TiGeAs (P4/nmm)

TiGeAs was derived from NbGeAs (P4/nmm) by replacing Nb by Ti.

We optimised the atoms and lattice with plane-wave r2SCAN in our DFT code, keeping the symmetry. For comparison we relaxed it with PBEsol (our DFT code).

Computing times, on virtual CPUs of a shared AMD EPYC server
Method | k-points | One run
r2SCAN (our DFT code) | 10×10×4 | 38 s on 1 CPU
PBEsol (our DFT code) | 10×10×4 | 26 s on 1 CPU
rSCAN (VASP) | 10×10×4 | not given
MS0 (VASP) | 10×10×4 | not given
HSE06 (our DFT code) | 8×8×3 | 58 s on 2 CPUs
HISS+SOC (our DFT code) | 8×8×3 | 3 min on 8 CPUs
PBEsol+DMFT (w2dynamics) | 12×12×6 | not given
One run is the wall time to compute the 6-atom cell from scratch, at fixed geometry with those k-points, plus any analysis of its bands, orbitals and charges, which differs between methods. DMFT's k-points and times are for primitive cells, which can have fewer atoms, and one run covers its bands and all the iterations of its loop.

The plasma energy is the unscreened one, from the bands' slopes on the Fermi surface, which was sampled on a fine grid of its own, and not on the k-mesh. It is not the plasmon's energy, which is shifted by transitions between bands. Among metals that have been measured, Drude fits to optical data mostly come within 10% of such values for simple and noble metals. They are up to about 40% lower for transition metals and their compounds, and lower still for strongly correlated ones. The mean over directions is a root mean square, and can be far from the value in any one direction: here the values in the basal plane and along c differ by a factor of up to 2.5. The resistivity is only the part that phonons cause in a perfect, ordered crystal, by the Boltzmann equation with harmonic phonons and no thermal expansion. In tests, half of 74 compounds measured 1.1 to 2 times r2SCAN's value, or 1.2 to 2.1 times PBEsol's, in part from their defects. A quarter measured more, carbides often several times as much, and a few about a third less than was computed. The mean over directions is the inverse of the mean conductivity, and is near a polycrystal's value.

Tetragonal, P4/nmm (No. 129, origin choice 1), with a = 3.545 Å, c = 7.921 Å
Ge 2a (0, 0, 0)
As 2c (0, 1/2, 0.383)
Ti 2c (1/2, 0, 0.268)

Property | r2SCAN | PBEsol
Formation energy (eV/atom) | −0.589 | −0.628
Volume per atom (Å³) | 16.59 | 16.18
Resistivity from phonons at 300 K (mean over directions), in μΩ cm | 23.6 | 20.8
Drude plasma energy (mean over directions), in eV | 4.71 | 4.64

It has no band gap in r2SCAN. It has none in HSE06 or HISS+SOC either. Dynamical mean-field theory (PBEsol+DMFT in w2dynamics; U = 3.7 eV and J = 0.57 eV on Ti d; a static U of 2 eV on As p) describes the paramagnet at 600 K. Such results depend on U and J, and some true Mott insulators stay metals. The paramagnet is a Fermi liquid. It has a mass enhancement of 1.1 and no large unscreened d moment.

At 0 K, r2SCAN finds no imaginary vibration in a supercell of 192 atoms.